Crystal record: YIr (P63/mmc)

This crystal was built from YRu (P63/mmc) by replacing Ru by Ir.

How was it computed?
We optimised the atoms and lattice with plane-wave r2SCAN in our DFT code, keeping the symmetry. For comparison we relaxed it with PBEsol (our DFT code).

Computing times, on virtual CPUs of a shared AMD EPYC server
Method | k-points | One run
r2SCAN (our DFT code) | 9×9×7 | 28 s on 1 CPU
PBEsol (our DFT code) | 9×9×7 | 22 s on 1 CPU
r2SCAN+D3(BJ) (our DFT code) | 9×9×7 | 19 s on 1 CPU
HSE06 (our DFT code) | 7×7×6 | 49 s on 2 CPUs
HSE03 (our DFT code) | 7×7×6 | 48 s on 2 CPUs
One run is the wall time to compute the 4-atom cell from scratch, at fixed geometry with those k-points, plus any analysis of its bands, orbitals and charges, which differs between methods.

r2SCAN: This metal's phonons change too much with the k-mesh or smearing to give. The plasma energy is the unscreened one, from the bands' slopes on the Fermi surface, which was sampled on a fine grid of its own, and not on the k-mesh. It is not the plasmon's energy, which is shifted by transitions between bands. Among metals that have been measured, Drude fits to optical data mostly come within 10% of such values for simple and noble metals. They are up to about 40% lower for transition metals and their compounds, and lower still for strongly correlated ones. The mean over directions is a root mean square, and can be far from the value in any one direction: here the values in the basal plane and along c differ by a factor of up to 2.0. Spin-orbit coupling can matter with Ir: in tests on metals with 5d elements, it lowered the plasma energy by 5% typically and 17% at most. The resistivity is only the part that phonons cause in a perfect, ordered crystal, by the Boltzmann equation with harmonic phonons and no thermal expansion. In tests, half of 74 compounds measured 1.1 to 2 times r2SCAN's value, or 1.2 to 2.1 times PBEsol's, in part from their defects. A quarter measured more, carbides often several times as much, and a few about a third less than was computed. Spin-orbit coupling is left out, and can matter with Ir: in tests with Ta, W, Re, Ir and Pt, leaving it out put the resistivity 4 to 36% low. With a mean free path under about 3 nm a real metal's resistivity begins to saturate. That is left out, and may be why PBEsol puts titanium's and vanadium's about 25% high. The mean over directions is the inverse of the mean conductivity, and is near a polycrystal's value.

Where are the atoms?
data_YIr
_symmetry_space_group_name_H-M 'P63/mmc'
_symmetry_Int_Tables_number 194
_cell_length_a 4.454
_cell_length_b 4.454
_cell_length_c 5.31
_cell_angle_alpha 90
_cell_angle_beta 90
_cell_angle_gamma 120
loop_
_atom_site_label
_atom_site_fract_x
_atom_site_fract_y
_atom_site_fract_z
Y1 0.3333 0.6667 0.25
Ir1 0 0 0

What does the calculation predict?
Property | r2SCAN | PBEsol
Formation energy (eV/atom) | −0.808 | −0.649
Volume per atom (Å³) | 22.81 | 22.28
Resistivity from phonons at 300 K (mean over directions), in μΩ cm | n/a | 47.6
Drude plasma energy (mean over directions), in eV | 4.75 | 5.00

It has no band gap in r2SCAN, and the states at the Fermi level are mainly Ir d and Y d. It has none in HSE06 or HSE03 either. In Quantum ESPRESSO, PBEsol gives a Drude plasma energy (mean over directions) of 4.84 eV (while in our DFT code it gives 5.00 eV).

What is known of its stability?
At 0 K, r2SCAN finds an imaginary vibration in a supercell of 108 atoms, which may only come from too few k-points, though PBEsol finds no imaginary vibration in a supercell of 108 atoms.